Relaxed structures: HfZrN2

Biaxial strain was applied to HfZrN2 in the (0001) plane. Positive strain is tensile. The atoms and the rest of the lattice relaxed, so that the only stress is the imposed one.

HfZrN2 (P-6m2), +0.8% biaxial strain in the (0001) plane, relaxed in PBE (VASP):
{"group": "P-6m2", "cell": {"a": 3.197, "c": 5.451}, "sites": [["Hf", "1d", "1/3", "2/3", 0.5], ["N", "2g", 0, 0, 0.254], ["Zr", "1e", "2/3", "1/3", 0]]}

HfZrN2 (P-6m2), +1.6% biaxial strain in the (0001) plane, relaxed in PBE (VASP):
{"group": "P-6m2", "cell": {"a": 3.222, "c": 5.434}, "sites": [["Hf", "1d", "1/3", "2/3", 0.5], ["N", "2g", 0, 0, 0.254], ["Zr", "1e", "2/3", "1/3", 0]]}

HfZrN2 (P-6m2), +2.4% biaxial strain in the (0001) plane, relaxed in PBE (VASP):
{"group": "P-6m2", "cell": {"a": 3.247, "c": 5.418}, "sites": [["Hf", "1d", "1/3", "2/3", 0.5], ["N", "2g", 0, 0, 0.2539], ["Zr", "1e", "2/3", "1/3", 0]]}

HfZrN2 (P-6m2), +2.4% biaxial strain in the (0001) plane, other dimensions held, relaxed in PBE (VASP):
{"group": "P-6m2", "cell": {"a": 3.247, "c": 5.469}, "sites": [["Hf", "1d", "1/3", "2/3", 0.5], ["N", "2g", 0, 0, 0.2541], ["Zr", "1e", "2/3", "1/3", 0]]}
